Relaxed structures: Li2AgAsI6

Hydrostatic pressure was applied to Li2AgAsI6. The atoms and the lattice relaxed at each pressure.

Li2AgAsI6 (R-3), relaxed in HSE06 (VASP):
{"group": "R-3", "cell": {"a": 7.29, "c": 20.946}, "sites": [["Ag", "3a", 0, 0, 0], ["As", "3b", 0, 0, 0.5], ["I", "18f", 0.0052, 0.3241, 0.5787], ["Li", "6c", 0, 0, 0.1693]]}

Li2AgAsI6 (R-3), relaxed in r2SCAN (VASP):
{"group": "R-3", "cell": {"a": 7.302, "c": 20.781}, "sites": [["Ag", "3a", 0, 0, 0], ["As", "3b", 0, 0, 0.5], ["I", "18f", 0.0042, 0.3252, 0.5802], ["Li", "6c", 0, 0, 0.169]]}

Li2AgAsI6 (R-3), at 2 GPa, relaxed in HSE06 (VASP):
{"group": "R-3", "cell": {"a": 7.112, "c": 20.211}, "sites": [["Ag", "3a", 0, 0, 0], ["As", "3b", 0, 0, 0.5], ["I", "18f", 0.0058, 0.6606, 0.0855], ["Li", "6c", 0, 0, 0.1668]]}

Li2AgAsI6 (R-3), at 2 GPa, relaxed in PBEsol (VASP):
{"group": "R-3", "cell": {"a": 7.021, "c": 19.772}, "sites": [["Ag", "3a", 0, 0, 0], ["As", "3b", 0, 0, 0.5], ["I", "18f", 0.0017, 0.6579, 0.0833], ["Li", "6c", 0, 0, 0.1647]]}

Li2AgAsI6 (R-3), at 2 GPa, relaxed in r2SCAN (VASP):
{"group": "R-3", "cell": {"a": 7.134, "c": 20.193}, "sites": [["Ag", "3a", 0, 0, 0], ["As", "3b", 0, 0, 0.5], ["I", "18f", 0.0049, 0.3436, 0.0846], ["Li", "6c", 0, 0, 0.167]]}

Li2AgAsI6 (R-3), at 4 GPa, relaxed in HSE06 (VASP):
{"group": "R-3", "cell": {"a": 6.984, "c": 19.764}, "sites": [["Ag", "3a", 0, 0, 0], ["As", "3b", 0, 0, 0.5], ["I", "18f", 0.0003, 0.3466, 0.0841], ["Li", "6c", 0, 0, 0.1643]]}

Li2AgAsI6 (R-3), at 4 GPa, relaxed in PBEsol (VASP):
{"group": "R-3", "cell": {"a": 6.903, "c": 19.422}, "sites": [["Ag", "3a", 0, 0, 0], ["As", "3b", 0, 0, 0.5], ["I", "18f", 0.0035, 0.6546, 0.9177], ["Li", "6c", 0, 0, 0.1623]]}

Li2AgAsI6 (R-3), at 4 GPa, relaxed in r2SCAN (VASP):
{"group": "R-3", "cell": {"a": 7.009, "c": 19.798}, "sites": [["Ag", "3a", 0, 0, 0], ["As", "3b", 0, 0, 0.5], ["I", "18f", 0.0002, 0.3452, 0.9165], ["Li", "6c", 0, 0, 0.1644]]}

Li2AgAsI6 (R-3), at 6 GPa, relaxed in HSE06 (VASP):
{"group": "R-3", "cell": {"a": 6.885, "c": 19.44}, "sites": [["Ag", "3a", 0, 0, 0], ["As", "3b", 0, 0, 0.5], ["I", "18f", 0.0034, 0.3508, 0.9167], ["Li", "6c", 0, 0, 0.1628]]}

Li2AgAsI6 (R-3), at 6 GPa, relaxed in PBEsol (VASP):
{"group": "R-3", "cell": {"a": 6.81, "c": 19.151}, "sites": [["Ag", "3a", 0, 0, 0], ["As", "3b", 0, 0, 0.5], ["I", "18f", 0.0071, 0.3534, 0.9182], ["Li", "6c", 0, 0, 0.1606]]}

Li2AgAsI6 (R-3), at 6 GPa, relaxed in r2SCAN (VASP):
{"group": "R-3", "cell": {"a": 6.915, "c": 19.501}, "sites": [["Ag", "3a", 0, 0, 0], ["As", "3b", 0, 0, 0.5], ["I", "18f", 0.0035, 0.6543, 0.9171], ["Li", "6c", 0, 0, 0.1632]]}
